Relaxed structures: Hf3N4

One point defect at a time was put into Hf3N4: N vacancy; Hf vacancy; Cu interstitial. The perfect cell has 28 atoms. Its lattice was held, and the atoms relaxed.

Hf3N4 (I-43d), relaxed in r2SCAN (VASP):
{"group": "I-43d", "cell": {"a": 7.534}, "sites": [["Hf", "12b", 0, 0.25, 0.875], ["N", "16c", 0.0248, 0.0248, 0.0248]]}

A neutral N vacancy in Hf3N4 (I-43d), 28-atom cell, spin-polarized, relaxed in r2SCAN (VASP):
{"group": "R3", "cell": {"a": 10.654, "c": 13.048}, "sites": [["Hf", "9b", 0.165, 0.4572, 0.9586], ["Hf", "9b", 0.1659, 0.7083, 0.2087], ["Hf", "9b", 0.1671, 0.7098, 0.7077], ["Hf", "9b", 0.1703, 0.4613, 0.4585], ["N", "3a", 0, 0, 0.0161], ["N", "3a", 0, 0, 0.2754], ["N", "3a", 0, 0, 0.5316], ["N", "9b", 0.1475, 0.3478, 0.8251], ["N", "9b", 0.1494, 0.8005, 0.0748], ["N", "9b", 0.1519, 0.8018, 0.5739], ["N", "9b", 0.1519, 0.3518, 0.3273]]}

A neutral N vacancy in Hf3N4 (I-43d), 28-atom cell, spin-polarized, relaxed in PBEsol (Quantum ESPRESSO):
{"group": "R3", "cell": {"a": 10.653, "c": 13.047}, "sites": [["Hf", "9b", 0.1639, 0.4567, 0.9578], ["Hf", "9b", 0.1662, 0.709, 0.208], ["Hf", "9b", 0.167, 0.7095, 0.7072], ["Hf", "9b", 0.1705, 0.4604, 0.4595], ["N", "3a", 0, 0, 0.0125], ["N", "3a", 0, 0, 0.2738], ["N", "3a", 0, 0, 0.5321], ["N", "9b", 0.1493, 0.3435, 0.8254], ["N", "9b", 0.1522, 0.8053, 0.075], ["N", "9b", 0.1532, 0.8059, 0.575], ["N", "9b", 0.1547, 0.3509, 0.3283]]}

A neutral Hf vacancy in Hf3N4 (I-43d), 28-atom cell, relaxed in r2SCAN (VASP):
{"group": "P-4", "cell": {"a": 7.534, "c": 7.534}, "sites": [["Hf", "1d", 0.5, 0.5, 0.5], ["Hf", "2g", 0, 0.5, 0.2437], ["Hf", "4h", 0.1208, 0.7516, 0.6286], ["Hf", "4h", 0.2392, 0.4016, 0.8766], ["N", "4h", 0.0015, 0.7064, 0.8634], ["N", "4h", 0.0231, 0.2748, 0.3962], ["N", "4h", 0.2408, 0.5347, 0.1151], ["N", "4h", 0.2764, 0.5356, 0.6423]]}

A neutral Hf vacancy in Hf3N4 (I-43d), 28-atom cell, relaxed in PBEsol (Quantum ESPRESSO):
{"group": "P-4", "cell": {"a": 7.533, "c": 7.533}, "sites": [["Hf", "1d", 0.5, 0.5, 0.5], ["Hf", "2g", 0, 0.5, 0.2424], ["Hf", "4h", 0.112, 0.7533, 0.631], ["Hf", "4h", 0.2364, 0.4214, 0.878], ["N", "4h", 0.0086, 0.6859, 0.8736], ["N", "4h", 0.0246, 0.2708, 0.3924], ["N", "4h", 0.2523, 0.5396, 0.1271], ["N", "4h", 0.2712, 0.5416, 0.6344]]}

A neutral Cu interstitial in Hf3N4 (I-43d), 28-atom cell, relaxed in r2SCAN (VASP):
{"group": "R3", "cell": {"a": 10.654, "c": 13.048}, "sites": [["Cu", "3a", 0, 0, 0.9146], ["Hf", "9b", 0.1594, 0.7078, 0.7147], ["Hf", "9b", 0.1602, 0.4497, 0.4592], ["Hf", "9b", 0.1674, 0.7082, 0.213], ["Hf", "9b", 0.1685, 0.4591, 0.9618], ["N", "3a", 0, 0, 0.0537], ["N", "3a", 0, 0, 0.2828], ["N", "3a", 0, 0, 0.5323], ["N", "3a", 0, 0, 0.7728], ["N", "9b", 0.151, 0.3476, 0.8294], ["N", "9b", 0.1524, 0.3428, 0.3284], ["N", "9b", 0.153, 0.8069, 0.58], ["N", "9b", 0.1539, 0.8026, 0.0804]]}

A neutral Cu interstitial in Hf3N4 (I-43d), 28-atom cell, relaxed in PBEsol (Quantum ESPRESSO):
{"group": "R3", "cell": {"a": 10.653, "c": 13.047}, "sites": [["Cu", "3a", 0, 0, 0.9146], ["Hf", "9b", 0.1581, 0.7063, 0.7143], ["Hf", "9b", 0.1591, 0.4499, 0.4585], ["Hf", "9b", 0.1663, 0.7069, 0.2126], ["Hf", "9b", 0.1675, 0.4594, 0.9614], ["N", "3a", 0, 0, 0.0536], ["N", "3a", 0, 0, 0.2823], ["N", "3a", 0, 0, 0.5324], ["N", "3a", 0, 0, 0.773], ["N", "9b", 0.1542, 0.3468, 0.8299], ["N", "9b", 0.1562, 0.3415, 0.3289], ["N", "9b", 0.1565, 0.8105, 0.5803], ["N", "9b", 0.1576, 0.8071, 0.0811]]}
